Relaxed structures: In4AlGaN3P3

In In4AlGaN3P3, every In atom was replaced by As or Sb. Each began in the structure of In4AlGaN3P3, and the atoms and the lattice relaxed within its symmetry.

In4AlGaN3P3 (P3m1), unstable to distortion according to a learned potential, relaxed in LDA (VASP):
{"group": "P3m1", "cell": {"a": 3.684, "c": 36.661}, "sites": [["Al", "1b", "1/3", "2/3", 0.1676], ["Al", "1c", "2/3", "1/3", 0.4272], ["Ga", "1b", "1/3", "2/3", 0.6667], ["Ga", "1c", "2/3", "1/3", 0.9272], ["In", "1b", "1/3", "2/3", 0.3348], ["In", "1b", "1/3", "2/3", 0.4956], ["In", "1b", "1/3", "2/3", 0.8353], ["In", "1b", "1/3", "2/3", 0.9969], ["In", "1c", "2/3", "1/3", 0.0971], ["In", "1c", "2/3", "1/3", 0.2338], ["In", "1c", "2/3", "1/3", 0.5957], ["In", "1c", "2/3", "1/3", 0.7344], ["N", "1b", "1/3", "2/3", 0.218], ["N", "1b", "1/3", "2/3", 0.7188], ["N", "1c", "2/3", "1/3", 0.1562], ["N", "1c", "2/3", "1/3", 0.4781], ["N", "1c", "2/3", "1/3", 0.6544], ["N", "1c", "2/3", "1/3", 0.9799], ["P", "1b", "1/3", "2/3", 0.0656], ["P", "1b", "1/3", "2/3", 0.4026], ["P", "1b", "1/3", "2/3", 0.564], ["P", "1b", "1/3", "2/3", 0.9034], ["P", "1c", "2/3", "1/3", 0.3029], ["P", "1c", "2/3", "1/3", 0.8036]]}

Sb4AlGaN3P3 (P3m1), held on the lattice of In4AlGaN3P3, relaxed in LDA (VASP):
{"group": "P3m1", "cell": {"a": 3.685, "c": 36.658}, "sites": [["Al", "1b", "1/3", "2/3", 0.1658], ["Al", "1c", "2/3", "1/3", 0.4295], ["Ga", "1b", "1/3", "2/3", 0.6639], ["Ga", "1c", "2/3", "1/3", 0.9277], ["N", "1b", "1/3", "2/3", 0.2173], ["N", "1b", "1/3", "2/3", 0.7179], ["N", "1c", "2/3", "1/3", 0.1689], ["N", "1c", "2/3", "1/3", 0.4807], ["N", "1c", "2/3", "1/3", 0.6695], ["N", "1c", "2/3", "1/3", 0.9811], ["P", "1b", "1/3", "2/3", 0.0582], ["P", "1b", "1/3", "2/3", 0.4096], ["P", "1b", "1/3", "2/3", 0.5583], ["P", "1b", "1/3", "2/3", 0.9094], ["P", "1c", "2/3", "1/3", 0.2982], ["P", "1c", "2/3", "1/3", 0.7974], ["Sb", "1b", "1/3", "2/3", 0.3378], ["Sb", "1b", "1/3", "2/3", 0.4903], ["Sb", "1b", "1/3", "2/3", 0.8372], ["Sb", "1b", "1/3", "2/3", 0.9903], ["Sb", "1c", "2/3", "1/3", 0.0984], ["Sb", "1c", "2/3", "1/3", 0.2274], ["Sb", "1c", "2/3", "1/3", 0.5981], ["Sb", "1c", "2/3", "1/3", 0.7272]]}
